Computed properties of CsRb3I8 (Cm)

CsRb3I8 was modelled from CsBr2 (C2/m) by replacing 75% of the Cs by Rb in an ordered pattern, then replacing Br by I.

How was it computed?
Structure relaxed by PBEsol in a DFT program. Also run on that structure: the hybrid HSE06. Relaxed separately: the machine-learned potential PET-OMAD-S.

Computing times, on virtual CPUs of a shared AMD EPYC server
Method | k-points | One run
PBEsol | 4×3×4 | 2.1 min on 1 CPU
r2SCAN | 4×3×4 | 64 s on 2 CPUs
HSE06 | 2×2×2 | 42 s on 2 CPUs
DSH | 2×2×2 | 54 s on 2 CPUs
PET-OMAD-S | n/a | under 1 s on 1 CPU
One run is the wall time to compute the 12-atom cell from scratch, at fixed geometry with those k-points, plus any analysis of its bands, orbitals and charges, which differs between methods. One run of DSH leaves out the run for its permittivity.

Spin-orbit coupling is left out of the properties listed below, though the crystal holds I. The formation energy's elemental references include the I2 molecule.

Where are the atoms?
data_CsRb3I8
_symmetry_space_group_name_H-M 'Cm'
_symmetry_Int_Tables_number 8
_cell_length_a 20.903
_cell_length_b 6.823
_cell_length_c 9.539
_cell_angle_alpha 90
_cell_angle_beta 117.12
_cell_angle_gamma 90
loop_
_atom_site_label
_atom_site_fract_x
_atom_site_fract_y
_atom_site_fract_z
I1 0.325 0 0.1811
I2 0.8325 0 0.6902
I3 0.1752 0 0.3132
I4 0.6752 0 0.8287
I5 0.4411 0 0.0512
I6 0.948 0 0.5569
I7 0.0545 0 0.4385
I8 0.5499 0 0.9401
Rb1 0.1332 0 0.8996
Cs1 0.6337 0 0.4029
Rb2 0.3658 0 0.5969
Rb3 0.8659 0 0.1009

What is known of its stability?
At 0 K, PBEsol finds a vibration that is very soft or unstable.

What does the calculation predict?
Property | Method and value
Band gap (eV) | PBEsol gives 1.22, HSE06 gives 1.69
Formation energy (eV/atom) | PBEsol gives −1.234, PET-OMAD-S gives −1.180
Volume per atom (Å³) | PBEsol gives 50.46, PET-OMAD-S gives 50.55
Bulk modulus (GPa) | PBEsol gives 9, PET-OMAD-S gives 8

In PBEsol the gap is indirect; the valence edge is mainly I p; the conduction edge is mainly I p.